Relaxed structures: Mg5ZnO6

In Mg5ZnO6, every Mg atom was replaced by Ca or Cd. Each began in the structure of Mg5ZnO6, and the atoms and the lattice relaxed within its symmetry.

Ca5ZnO6 (P-6m2), unstable to distortion according to a learned potential, relaxed in r2SCAN (VASP):
{"group": "P-6m2", "cell": {"a": 3.948, "c": 13.993}, "sites": [["Ca", "1c", "1/3", "2/3", 0], ["Ca", "2g", 0, 0, 0.1721], ["Ca", "2h", "1/3", "2/3", 0.3436], ["O", "1a", 0, 0, 0], ["O", "1d", "1/3", "2/3", 0.5], ["O", "2g", 0, 0, 0.347], ["O", "2h", "1/3", "2/3", 0.1708], ["Zn", "1b", 0, 0, 0.5]]}

Ca5ZnO6 (P-6m2), unstable to distortion according to a learned potential, relaxed in PBE (Quantum ESPRESSO):
{"group": "P-6m2", "cell": {"a": 3.96, "c": 14.094}, "sites": [["Ca", "1c", "1/3", "2/3", 0], ["Ca", "2g", 0, 0, 0.1716], ["Ca", "2h", "1/3", "2/3", 0.3438], ["O", "1a", 0, 0, 0], ["O", "1d", "1/3", "2/3", 0.5], ["O", "2g", 0, 0, 0.3458], ["O", "2h", "1/3", "2/3", 0.1706], ["Zn", "1b", 0, 0, 0.5]]}

Ca5ZnO6 (P-6m2), unstable to distortion according to a learned potential, relaxed in optB88-vdW (CP2K):
{"group": "P-6m2", "cell": {"a": 3.957, "c": 14.108}, "sites": [["Ca", "1c", "1/3", "2/3", 0], ["Ca", "2g", 0, 0, 0.1714], ["Ca", "2h", "1/3", "2/3", 0.3432], ["O", "1a", 0, 0, 0], ["O", "1d", "1/3", "2/3", 0.5], ["O", "2g", 0, 0, 0.3447], ["O", "2h", "1/3", "2/3", 0.1707], ["Zn", "1b", 0, 0, 0.5]]}

Cd5ZnO6 (P-6m2), unstable to distortion according to a learned potential, relaxed in r2SCAN (VASP):
{"group": "P-6m2", "cell": {"a": 3.84, "c": 14.014}, "sites": [["Cd", "1c", "1/3", "2/3", 0], ["Cd", "2g", 0, 0, 0.1723], ["Cd", "2h", "1/3", "2/3", 0.3401], ["O", "1a", 0, 0, 0], ["O", "1d", "1/3", "2/3", 0.5], ["O", "2g", 0, 0, 0.3477], ["O", "2h", "1/3", "2/3", 0.1706], ["Zn", "1b", 0, 0, 0.5]]}

Cd5ZnO6 (P-6m2), unstable to distortion according to a learned potential, relaxed in PBE (Quantum ESPRESSO):
{"group": "P-6m2", "cell": {"a": 3.869, "c": 14.272}, "sites": [["Cd", "1c", "1/3", "2/3", 0], ["Cd", "2g", 0, 0, 0.1722], ["Cd", "2h", "1/3", "2/3", 0.3408], ["O", "1a", 0, 0, 0], ["O", "1d", "1/3", "2/3", 0.5], ["O", "2g", 0, 0, 0.348], ["O", "2h", "1/3", "2/3", 0.1709], ["Zn", "1b", 0, 0, 0.5]]}

Cd5ZnO6 (P-6m2), unstable to distortion according to a learned potential, relaxed in optB88-vdW (CP2K):
{"group": "P-6m2", "cell": {"a": 3.867, "c": 14.286}, "sites": [["Cd", "1c", "1/3", "2/3", 0], ["Cd", "2g", 0, 0, 0.172], ["Cd", "2h", "1/3", "2/3", 0.3405], ["O", "1a", 0, 0, 0], ["O", "1d", "1/3", "2/3", 0.5], ["O", "2g", 0, 0, 0.3479], ["O", "2h", "1/3", "2/3", 0.1706], ["Zn", "1b", 0, 0, 0.5]]}
